Relaxed structures: SiC

One point defect at a time was put into strained SiC: C vacancy (site 2 of 2); C-on-Si antisite (site 2 of 2); O interstitial. The perfect cell has 32 atoms. Its lattice was held, and the atoms relaxed.

SiC (P63mc), under -0.75% of biaxial strain in the (0001) plane, relaxed in PBE (GPAW):
{"group": "P6_3mc", "cell": {"a": 3.071, "c": 10.168}, "sites": [["C", "2a", 0, 0, 0.0007], ["C", "2b", "1/3", "2/3", 0.2501], ["Si", "2a", 0, 0, 0.1876], ["Si", "2b", "1/3", "2/3", 0.4376]]}

A neutral C vacancy (site 2 of 2) in SiC (P63mc), under -0.75% of biaxial strain in the (0001) plane, 32-atom cell, relaxed in PBE (GPAW):
{"group": "P3m1", "cell": {"a": 6.141, "c": 10.168}, "sites": [["C", "1a", 0, 0, 0.0013], ["C", "1b", "1/3", "2/3", 0.7501], ["C", "1c", "2/3", "1/3", 0.2503], ["C", "3d", 0.1669, 0.3338, 0.2509], ["C", "3d", 0.3328, 0.1664, 0.7492], ["C", "3d", 0.5001, 0.0003, 0.0005], ["C", "3d", 0.5016, 0.0032, 0.5024], ["Si", "1a", 0, 0, 0.1881], ["Si", "1a", 0, 0, 0.6807], ["Si", "1b", "1/3", "2/3", 0.9379], ["Si", "1c", "2/3", "1/3", 0.4371], ["Si", "3d", 0.0005, 0.5003, 0.1874], ["Si", "3d", 0.1686, 0.3373, 0.4381], ["Si", "3d", 0.3328, 0.1664, 0.937], ["Si", "3d", 0.5003, 0.0005, 0.6885]]}

A neutral C-on-Si antisite (site 2 of 2) in SiC (P63mc), under -0.75% of biaxial strain in the (0001) plane, 32-atom cell, relaxed in PBE (GPAW):
{"group": "P3m1", "cell": {"a": 6.141, "c": 10.168}, "sites": [["C", "1a", 0, 0, 0.0025], ["C", "1a", 0, 0, 0.5218], ["C", "1a", 0, 0, 0.6857], ["C", "1b", "1/3", "2/3", 0.7492], ["C", "1c", "2/3", "1/3", 0.25], ["C", "3d", 0.1657, 0.3313, 0.2525], ["C", "3d", 0.3029, 0.1515, 0.7434], ["C", "3d", 0.5001, 0.0003, 0.5006], ["C", "3d", 0.5005, 0.0009, 0.9983], ["Si", "1a", 0, 0, 0.1883], ["Si", "1b", "1/3", "2/3", 0.9362], ["Si", "1c", "2/3", "1/3", 0.4376], ["Si", "3d", 0.0029, 0.5015, 0.6862], ["Si", "3d", 0.1651, 0.3301, 0.4425], ["Si", "3d", 0.3276, 0.1638, 0.9343], ["Si", "3d", 0.5002, 0.0005, 0.1878]]}

A neutral O interstitial in SiC (P63mc), under -0.75% of biaxial strain in the (0001) plane, 32-atom cell, relaxed in PBE (GPAW):
33
Lattice="3.0707 5.3186 0 -6.1414 0 0 0 0 10.1677" pbc="T T T"
C -1.535 2.644 0.058
Si -4.606 2.644 1.826
Si 0.055 5.234 1.84
Si 3.015 5.234 1.84
Si -1.535 2.63 1.958
C -4.606 0.795 2.117
C -1.535 0.842 2.575
C -3.091 3.503 2.572
C 0.021 3.503 2.572
O -4.606 1.414 3.382
Si -1.535 0.864 4.489
Si -3.085 3.524 4.505
Si 0.014 3.524 4.505
Si -4.606 0.914 4.917
C -1.535 2.639 5.114
C 0.019 5.288 5.187
C 3.052 5.288 5.187
C 1.535 2.734 5.307
Si -1.535 2.647 7.018
Si 1.535 2.703 7.131
Si 0.016 5.306 7.072
Si 3.055 5.306 7.072
C -3.064 1.772 7.675
C -0.007 1.772 7.675
C -1.535 4.416 7.662
C 1.535 4.46 7.687
Si 1.535 4.439 9.517
Si -3.066 1.767 9.564
Si -0.005 1.767 9.564
Si -1.535 4.407 9.556
C 1.535 2.694 10.119
C 0.016 5.293 10.143
C 3.055 5.293 10.143
